Relaxed structures: Sc4In2O

In Sc4In2O, every O atom was replaced by C or N. Each began in the structure of Sc4In2O, and the atoms and the lattice relaxed within its symmetry.

Sc4In2O (I4/mmm), relaxed in SOGGA (VASP):
{"group": "I4/mmm", "cell": {"a": 4.291, "c": 15.064}, "sites": [["In", "4e", 0, 0, 0.3587], ["O", "2a", 0, 0, 0], ["Sc", "4c", 0, 0.5, 0], ["Sc", "4e", 0, 0, 0.1602]]}

Sc4In2O (I4/mmm), relaxed in r2SCAN+rVV10 (our DFT code):
{"group": "I4/mmm", "cell": {"a": 4.315, "c": 15.226}, "sites": [["In", "4e", 0, 0, 0.3588], ["O", "2a", 0, 0, 0], ["Sc", "4c", 0, 0.5, 0], ["Sc", "4e", 0, 0, 0.1612]]}

Sc4In2C (I4/mmm), unstable to distortion according to a learned potential, relaxed in PBEsol (our DFT code):
{"group": "I4/mmm", "cell": {"a": 4.498, "c": 14.399}, "sites": [["C", "2a", 0, 0, 0], ["In", "4e", 0, 0, 0.364], ["Sc", "4c", 0, 0.5, 0], ["Sc", "4e", 0, 0, 0.1574]]}

Sc4In2C (I4/mmm), unstable to distortion according to a learned potential, relaxed in SOGGA (VASP):
{"group": "I4/mmm", "cell": {"a": 4.493, "c": 14.377}, "sites": [["C", "2a", 0, 0, 0], ["In", "4e", 0, 0, 0.3642], ["Sc", "4c", 0, 0.5, 0], ["Sc", "4e", 0, 0, 0.1579]]}

Sc4In2C (I4/mmm), unstable to distortion according to a learned potential, relaxed in r2SCAN+rVV10 (our DFT code):
{"group": "I4/mmm", "cell": {"a": 4.521, "c": 14.552}, "sites": [["C", "2a", 0, 0, 0], ["In", "4e", 0, 0, 0.3634], ["Sc", "4c", 0, 0.5, 0], ["Sc", "4e", 0, 0, 0.1571]]}

Sc4In2N (I4/mmm), unstable to distortion according to a learned potential, relaxed in PBEsol (our DFT code):
{"group": "I4/mmm", "cell": {"a": 4.363, "c": 14.749}, "sites": [["In", "4e", 0, 0, 0.3595], ["N", "2a", 0, 0, 0], ["Sc", "4c", 0, 0.5, 0], ["Sc", "4e", 0, 0, 0.1564]]}

Sc4In2N (I4/mmm), unstable to distortion according to a learned potential, relaxed in SOGGA (VASP):
{"group": "I4/mmm", "cell": {"a": 4.358, "c": 14.733}, "sites": [["In", "4e", 0, 0, 0.3596], ["N", "2a", 0, 0, 0], ["Sc", "4c", 0, 0.5, 0], ["Sc", "4e", 0, 0, 0.1567]]}

Sc4In2N (I4/mmm), unstable to distortion according to a learned potential, relaxed in r2SCAN+rVV10 (our DFT code):
{"group": "I4/mmm", "cell": {"a": 4.377, "c": 14.931}, "sites": [["In", "4e", 0, 0, 0.3591], ["N", "2a", 0, 0, 0], ["Sc", "4c", 0, 0.5, 0], ["Sc", "4e", 0, 0, 0.1573]]}

Sc4In2C (I4/mmm), held on the lattice of Sc4In2O, relaxed in r2SCAN (our DFT code):
{"group": "I4/mmm", "cell": {"a": 4.329, "c": 15.287}, "sites": [["C", "2a", 0, 0, 0], ["In", "4e", 0, 0, 0.359], ["Sc", "4c", 0, 0.5, 0], ["Sc", "4e", 0, 0, 0.158]]}

Sc4In2C (I4/mmm), held on the lattice of Sc4In2O, relaxed in PBEsol (our DFT code):
{"group": "I4/mmm", "cell": {"a": 4.294, "c": 15.081}, "sites": [["C", "2a", 0, 0, 0], ["In", "4e", 0, 0, 0.3593], ["Sc", "4c", 0, 0.5, 0], ["Sc", "4e", 0, 0, 0.1584]]}

Sc4In2C (I4/mmm), held on the lattice of Sc4In2O, relaxed in SOGGA (VASP):
{"group": "I4/mmm", "cell": {"a": 4.291, "c": 15.064}, "sites": [["C", "2a", 0, 0, 0], ["In", "4e", 0, 0, 0.3594], ["Sc", "4c", 0, 0.5, 0], ["Sc", "4e", 0, 0, 0.1587]]}

Sc4In2C (I4/mmm), held on the lattice of Sc4In2O, relaxed in r2SCAN+rVV10 (our DFT code):
{"group": "I4/mmm", "cell": {"a": 4.315, "c": 15.225}, "sites": [["C", "2a", 0, 0, 0], ["In", "4e", 0, 0, 0.359], ["Sc", "4c", 0, 0.5, 0], ["Sc", "4e", 0, 0, 0.1587]]}
